Relaxed structures: NaGaSi2O6

In NaGaSi2O6, one Ga atom in 4 was replaced by Zn, Ge or Cd. All runs used one cell of 40 atoms, in which the atoms and the lattice relaxed.

NaGaSi2O6 (C2/c), relaxed in PBEsol (VASP):
{"group": "C2/c", "cell": {"a": 9.606, "b": 8.724, "c": 5.294, "beta": 107.69}, "sites": [["Ga", "4e", 0, 0.0977, 0.75], ["Na", "4e", 0, 0.3001, 0.25], ["O", "8f", 0.1112, 0.0787, 0.1336], ["O", "8f", 0.1416, 0.2397, 0.6978], ["O", "8f", 0.1469, 0.4902, 0.9936], ["Si", "8f", 0.2092, 0.4083, 0.7695]]}

Zn substituting for Ga in NaGaSi2O6 (C2/c), 1 in 4, spin-polarized, relaxed in PBEsol (VASP):
{"group": "C2", "cell": {"a": 11.995, "b": 8.75, "c": 9.653, "beta": 122.62}, "sites": [["Ga", "2b", 0, 0.9732, 0.5], ["Ga", "4c", 0.2492, 0.2791, 0.2485], ["Na", "2a", 0, 0.0754, 0], ["Na", "2b", 0, 0.5755, 0.5], ["Na", "4c", 0.2475, 0.6741, 0.2459], ["O", "4c", 0.0259, 0.115, 0.6657], ["O", "4c", 0.0267, 0.6162, 0.1757], ["O", "4c", 0.0583, 0.7992, 0.6683], ["O", "4c", 0.061, 0.2889, 0.1735], ["O", "4c", 0.1205, 0.8659, 0.9747], ["O", "4c", 0.1213, 0.3661, 0.4747], ["O", "4c", 0.1282, 0.3818, 0.7777], ["O", "4c", 0.1282, 0.8868, 0.2764], ["O", "4c", 0.1925, 0.9545, 0.5806], ["O", "4c", 0.1979, 0.4534, 0.0852], ["O", "4c", 0.2224, 0.6354, 0.5814], ["O", "4c", 0.226, 0.1336, 0.0851], ["Si", "4c", 0.01, 0.7865, 0.7985], ["Si", "4c", 0.0104, 0.2822, 0.3008], ["Si", "4c", 0.2405, 0.4658, 0.9504], ["Si", "4c", 0.2413, 0.9674, 0.4511], ["Zn", "2a", 0, 0.4719, 0]]}

Ge substituting for Ga in NaGaSi2O6 (C2/c), 1 in 4, relaxed in PBEsol (VASP):
{"group": "C2", "cell": {"a": 11.988, "b": 8.773, "c": 9.673, "beta": 122.36}, "sites": [["Ga", "2b", 0, 0.9719, 0.5], ["Ga", "4c", 0.2484, 0.7751, 0.7464], ["Ge", "2a", 0, 0.4803, 0], ["Na", "2a", 0, 0.0774, 0], ["Na", "2b", 0, 0.5751, 0.5], ["Na", "4c", 0.2466, 0.1758, 0.7431], ["O", "4c", 0.027, 0.1145, 0.665], ["O", "4c", 0.0292, 0.6192, 0.1731], ["O", "4c", 0.0578, 0.7984, 0.6687], ["O", "4c", 0.0637, 0.2883, 0.1775], ["O", "4c", 0.12, 0.8655, 0.9742], ["O", "4c", 0.1213, 0.3635, 0.4762], ["O", "4c", 0.1275, 0.3818, 0.7796], ["O", "4c", 0.1289, 0.8887, 0.276], ["O", "4c", 0.1923, 0.9522, 0.5796], ["O", "4c", 0.1991, 0.4562, 0.0862], ["O", "4c", 0.2189, 0.634, 0.5769], ["O", "4c", 0.226, 0.1331, 0.0872], ["Si", "4c", 0.0087, 0.7884, 0.7981], ["Si", "4c", 0.0107, 0.2805, 0.3027], ["Si", "4c", 0.2417, 0.4658, 0.9499], ["Si", "4c", 0.2422, 0.9667, 0.4512]]}

Cd substituting for Ga in NaGaSi2O6 (C2/c), 1 in 4, spin-polarized, relaxed in PBEsol (VASP):
{"group": "C2", "cell": {"a": 12.081, "b": 8.821, "c": 9.723, "beta": 122.69}, "sites": [["Cd", "2a", 0, 0.4762, 0], ["Ga", "2b", 0, 0.9741, 0.5], ["Ga", "4c", 0.2471, 0.7765, 0.7476], ["Na", "2a", 0, 0.0746, 0], ["Na", "2b", 0, 0.5773, 0.5], ["Na", "4c", 0.248, 0.1745, 0.7457], ["O", "4c", 0.025, 0.1165, 0.6616], ["O", "4c", 0.0364, 0.6217, 0.1982], ["O", "4c", 0.0572, 0.8039, 0.6659], ["O", "4c", 0.0664, 0.2806, 0.1812], ["O", "4c", 0.1162, 0.8616, 0.973], ["O", "4c", 0.1203, 0.3672, 0.4745], ["O", "4c", 0.1289, 0.3768, 0.7842], ["O", "4c", 0.1293, 0.8953, 0.2781], ["O", "4c", 0.1933, 0.9541, 0.5803], ["O", "4c", 0.2114, 0.4516, 0.0937], ["O", "4c", 0.2176, 0.6364, 0.5759], ["O", "4c", 0.2262, 0.1277, 0.0905], ["Si", "4c", 0.0056, 0.7922, 0.7915], ["Si", "4c", 0.0112, 0.2808, 0.3028], ["Si", "4c", 0.244, 0.9699, 0.4543], ["Si", "4c", 0.2455, 0.4616, 0.9523]]}
